Relaxed structures: Mg2SiO4

Biaxial strain was applied to Mg2SiO4 in the (001) plane. Positive strain is tensile. The atoms and the rest of the lattice relaxed, so that the only stress is the imposed one.

Mg2SiO4 (Fd-3m), -1.6% biaxial strain in the (001) plane, relaxed in PBEsol (VASP):
{"group": "I4_1/amd", "origin": 2, "cell": {"a": 5.62, "c": 8.168}, "sites": [["Mg", "8c", 0, 0, 0], ["O", "16h", 0, 0.011, 0.2544], ["Si", "4b", 0, 0.25, 0.375]]}

Mg2SiO4 (Fd-3m), -0.8% biaxial strain in the (001) plane, relaxed in PBEsol (VASP):
{"group": "I4_1/amd", "origin": 2, "cell": {"a": 5.666, "c": 8.122}, "sites": [["Mg", "8c", 0, 0, 0], ["O", "16h", 0, 0.0109, 0.2549], ["Si", "4b", 0, 0.25, 0.375]]}

Mg2SiO4 (Fd-3m), +0.8% biaxial strain in the (001) plane, relaxed in PBEsol (VASP):
{"group": "I4_1/amd", "origin": 2, "cell": {"a": 5.757, "c": 8.033}, "sites": [["Mg", "8c", 0, 0, 0], ["O", "16h", 0, 0.0108, 0.2559], ["Si", "4b", 0, 0.25, 0.375]]}

Mg2SiO4 (Fd-3m), +1.6% biaxial strain in the (001) plane, relaxed in PBEsol (VASP):
{"group": "I4_1/amd", "origin": 2, "cell": {"a": 5.803, "c": 7.99}, "sites": [["Mg", "8c", 0, 0, 0], ["O", "16h", 0, 0.0109, 0.2564], ["Si", "4b", 0, 0.25, 0.375]]}

Mg2SiO4 (Fd-3m), +1.6% biaxial strain in the (001) plane, other dimensions held, relaxed in PBEsol (VASP):
{"group": "I4_1/amd", "origin": 2, "cell": {"a": 5.803, "c": 8.077}, "sites": [["Mg", "8c", 0, 0, 0], ["O", "16h", 0, 0.0116, 0.2562], ["Si", "4b", 0, 0.25, 0.375]]}
